Relaxed structures: ZrPtSe3Te

One point defect at a time was put into ZrPtSe3Te: Pt vacancy; Zr-on-Pt antisite; Zr interstitial. The perfect cell has 24 atoms. Its lattice was held, and the atoms relaxed.

A neutral Pt vacancy in ZrPtSe3Te (P3m1), 24-atom cell, relaxed in r2SCAN+D3(BJ) (VASP):
23
Lattice="7.6364 0 0 -3.8182 6.6133 0 0 0 11.7705" pbc="T T T"
Pt -0.351 6.458 0.037
Pt 1.903 3.354 0.124
Pt 5.731 2.949 0.183
Se -2.412 5.343 0.947
Se 1.671 5.603 1.348
Se 3.668 2.032 1.413
Se 0.121 2.262 1.508
Se 0.066 4.508 4.248
Se 3.874 4.513 4.242
Se 1.963 1.198 4.269
Se 5.799 1.201 4.252
Zr 0.058 0.096 5.808
Zr 3.891 0.108 5.797
Zr -1.846 3.418 5.801
Zr 1.976 3.411 5.801
Se 3.889 2.309 7.349
Se 0.057 2.302 7.357
Se -1.842 5.615 7.373
Se 1.969 5.605 7.395
Te 1.992 1.302 10.231
Te -0.114 4.207 10.442
Te 3.958 4.306 10.578
Te 5.901 0.562 11.038

A neutral Pt vacancy in ZrPtSe3Te (P3m1), 24-atom cell, relaxed in PBE+D3(BJ) (VASP):
23
Lattice="7.6057 0 0 -3.8028 6.5867 0 0 0 11.253" pbc="T T T"
Pt -0.328 6.466 0.039
Pt 5.748 2.97 0.134
Pt 1.93 3.373 0.077
Se -2.371 5.339 0.984
Se 1.727 5.607 1.302
Se 3.701 2.067 1.384
Se 0.152 2.223 1.441
Se 1.94 1.177 4.009
Se 5.761 1.188 3.993
Se 0.045 4.45 3.989
Se 3.84 4.464 3.995
Zr 0.036 0.066 5.566
Zr 3.864 0.088 5.553
Zr -1.861 3.387 5.58
Zr 1.945 3.37 5.573
Se 0.036 2.265 7.148
Se 3.843 2.263 7.173
Se -1.844 5.585 7.154
Se 1.943 5.562 7.178
Te 1.847 1.232 9.78
Te -0.085 4.253 9.871
Te 3.974 4.385 10.035
Te 5.912 0.591 10.416

A neutral Zr-on-Pt antisite in ZrPtSe3Te (P3m1), 24-atom cell, relaxed in r2SCAN+D3(BJ) (VASP):
{"group": "P3m1", "cell": {"a": 7.636, "c": 11.771}, "sites": [["Pt", "3d", 0.3318, 0.1659, 0.0029], ["Se", "1a", 0, 0, 0.1127], ["Se", "1a", 0, 0, 0.6246], ["Se", "1c", "2/3", "1/3", 0.3678], ["Se", "3d", 0.0006, 0.5003, 0.6286], ["Se", "3d", 0.1671, 0.3342, 0.3634], ["Se", "3d", 0.5132, 0.0264, 0.1283], ["Te", "1c", "2/3", "1/3", 0.8826], ["Te", "3d", 0.1625, 0.3251, 0.8747], ["Zr", "1b", "1/3", "2/3", 0.0378], ["Zr", "1b", "1/3", "2/3", 0.4959], ["Zr", "3d", 0.3324, 0.1662, 0.495]]}

A neutral Zr-on-Pt antisite in ZrPtSe3Te (P3m1), 24-atom cell, relaxed in PBE+D3(BJ) (VASP):
{"group": "P3m1", "cell": {"a": 7.606, "c": 11.253}, "sites": [["Pt", "3d", 0.5007, 0.0014, 0.0016], ["Se", "1b", "1/3", "2/3", 0.3633], ["Se", "1c", "2/3", "1/3", 0.1174], ["Se", "1c", "2/3", "1/3", 0.6328], ["Se", "3d", 0.1664, 0.3328, 0.6378], ["Se", "3d", 0.1808, 0.3617, 0.1327], ["Se", "3d", 0.3325, 0.1662, 0.356], ["Te", "1b", "1/3", "2/3", 0.8742], ["Te", "3d", 0.3369, 0.1684, 0.8681], ["Zr", "1a", 0, 0, 0.0405], ["Zr", "1a", 0, 0, 0.4964], ["Zr", "3d", 0.5009, 0.0018, 0.4956]]}

A neutral Zr interstitial in ZrPtSe3Te (P3m1), 24-atom cell, relaxed in r2SCAN+D3(BJ) (VASP):
{"group": "P3m1", "cell": {"a": 7.636, "c": 11.771}, "sites": [["Pt", "1c", "2/3", "1/3", 0.004], ["Pt", "3d", 0.1693, 0.3387, 0.0118], ["Se", "1a", 0, 0, 0.377], ["Se", "1b", "1/3", "2/3", 0.1237], ["Se", "1b", "1/3", "2/3", 0.6386], ["Se", "3d", 0.0058, 0.5029, 0.3775], ["Se", "3d", 0.3256, 0.1628, 0.1265], ["Se", "3d", 0.3318, 0.1659, 0.6485], ["Te", "1a", 0, 0, 0.8901], ["Te", "3d", 0.0088, 0.5044, 0.8866], ["Zr", "1c", "2/3", "1/3", 0.251], ["Zr", "1c", "2/3", "1/3", 0.5162], ["Zr", "3d", 0.1623, 0.3247, 0.5139]]}

A neutral Zr interstitial in ZrPtSe3Te (P3m1), 24-atom cell, relaxed in PBE+D3(BJ) (VASP):
{"group": "P3m1", "cell": {"a": 7.606, "c": 11.253}, "sites": [["Pt", "1c", "2/3", "1/3", 0.0008], ["Pt", "3d", 0.1693, 0.3386, 0.0089], ["Se", "1a", 0, 0, 0.3707], ["Se", "1b", "1/3", "2/3", 0.1281], ["Se", "1b", "1/3", "2/3", 0.6497], ["Se", "3d", 0.0105, 0.5053, 0.3744], ["Se", "3d", 0.3204, 0.1602, 0.1281], ["Se", "3d", 0.3309, 0.1655, 0.6594], ["Te", "1a", 0, 0, 0.8806], ["Te", "3d", 0.0072, 0.5036, 0.8777], ["Zr", "1c", "2/3", "1/3", 0.2511], ["Zr", "1c", "2/3", "1/3", 0.5207], ["Zr", "3d", 0.1619, 0.3238, 0.5159]]}
